Computed properties of ZrRuBi (P-62m)

The starting structure is that of HfRuAs (P-62m), with As replaced by Bi and Hf replaced by Zr.

Method
The geometry is from PBEsol (VASP, 450 eV cutoff) under symmetry constraints. Single-point runs followed with SCAN (VASP). Values from the machine-learned potential PET-OMat-S follow a separate relaxation.

Computing times, on virtual CPUs of a shared server
Method | k-points | One run
PBEsol (VASP) | 6×6×8 | 2.8 min on 2 CPUs
SCAN (VASP) | 6×6×8 | 3.6 min on 6 CPUs
PET-OMat-S | n/a | under 1 s on 1 CPU
One run is the wall time to compute the 9-atom cell from scratch, at fixed geometry with those k-points, plus any analysis of its bands, orbitals and charges, which differs between methods.

A machine-learned potential finds that this structure, once disturbed, distorts and gains at least 75 meV per atom. The density of states is a broadened average over interpolated bands, and can be 20% or more from the value at the Fermi level itself. The k-mesh alone can make changes of about 3% in the density of states, so its trend here is hardly resolved.

Structure
The crystal is hexagonal (P-62m). Its primitive cell in fractional coordinates:
a, b, c = 6.91, 6.91, 4.282 Å; α, β, γ = 90°, 90°, 120°
Zr 0.4311 0.4311 0.5
Zr 0.5689 0 0.5
Zr 0 0.5689 0.5
Ru 0.7607 0.7607 0
Ru 0.2393 0 0
Ru 0 0.2393 0
Bi 0.6667 0.3333 0
Bi 0.3333 0.6667 0
Bi 0 0 0.5

Properties
Property | PBEsol | PET-OMat-S | SCAN
Formation energy (eV/atom) | −0.144 | −0.094 | n/a
Volume per atom (Å³) | 19.67 | 20.47 | n/a
Density of states at E_F (states/eV per atom) | 0.67 | n/a | 0.61

It has no band gap in PBEsol, and the states at the Fermi level are mainly Ru d and Zr d.

Stability
At 0 K, PET-OMat-S finds it unstable, with imaginary vibration at the zone centre (down to 70i cm⁻¹).